Computed properties of Rb2CdZn2O4 (C2/m)

The starting structure is a calculated one from the Alexandria database (agm004557485).

How was it computed?
HSE06: hybrid DFT (our DFT code), gave the structure
r2SCAN: meta-GGA DFT (our DFT code), relaxed for itself
MACE-MPA-0+D3(BJ): machine-learned potential, relaxed for itself

Computing times, on virtual CPUs of a shared AMD EPYC server
Method | k-points | One run
HSE06 (our DFT code) | 7×4×7 | 59 s on 4 CPUs
r2SCAN (our DFT code) | 7×4×7 | 61 s on 1 CPU
TPSS (VASP) | 7×4×7 | not given
mTASK (VASP) | 7×4×7 | not given
DD-RSH-CAM (our DFT code) | 4×2×4 | 67 s on 1 CPU
MACE-MPA-0+D3(BJ) | n/a | under 1 s on 1 CPU
One run is the wall time to compute the 9-atom cell from scratch, at fixed geometry with those k-points, plus any analysis of its bands, orbitals and charges, which differs between methods. One run of DD-RSH-CAM (our DFT code) leaves out the run for its permittivity.

Where are the atoms?
The crystal is monoclinic (C2/m). Its primitive cell in extended XYZ format, in Å:
9
Lattice="0 3.4005 0 -1.8622 0 6.1706 7.0156 -1.7003 -0.02" pbc="T T T"
O 2.728 0 0.983
O 2.425 1.7 5.167
O 6.114 0 1.183
O -0.961 1.7 4.968
Zn 4.58 0 -0.011
Zn 0.574 1.7 6.162
Rb 0.773 0 3.267
Rb 4.381 1.7 2.883
Cd 0 0 0

What does the calculation predict?
Property | Method and value
Band gap (eV) | HSE06 gives 2.51, r2SCAN gives 1.68
Formation energy (eV/atom) | HSE06 gives −1.278, r2SCAN gives −1.445, MACE-MPA-0+D3(BJ) gives −1.437
Volume per atom (Å³) | HSE06 gives 16.34, r2SCAN gives 16.05, MACE-MPA-0+D3(BJ) gives 16.17
Bulk modulus (GPa) | MACE-MPA-0+D3(BJ) gives 52
Harmonic-mean electron mass (m_e) | r2SCAN gives 0.335

In HSE06 the gap is nearly direct. The hybrid DD-RSH-CAM in our DFT code disagrees on the band gap, giving 4.00 eV. mTASK in the program VASP disagrees on the harmonic-mean electron mass, giving 0.438 m_e.

What is known of its stability?
At 0 K, HSE06 finds no imaginary vibration at the zone centre, though PBEsol in our DFT code finds almost no stiffness against one strain.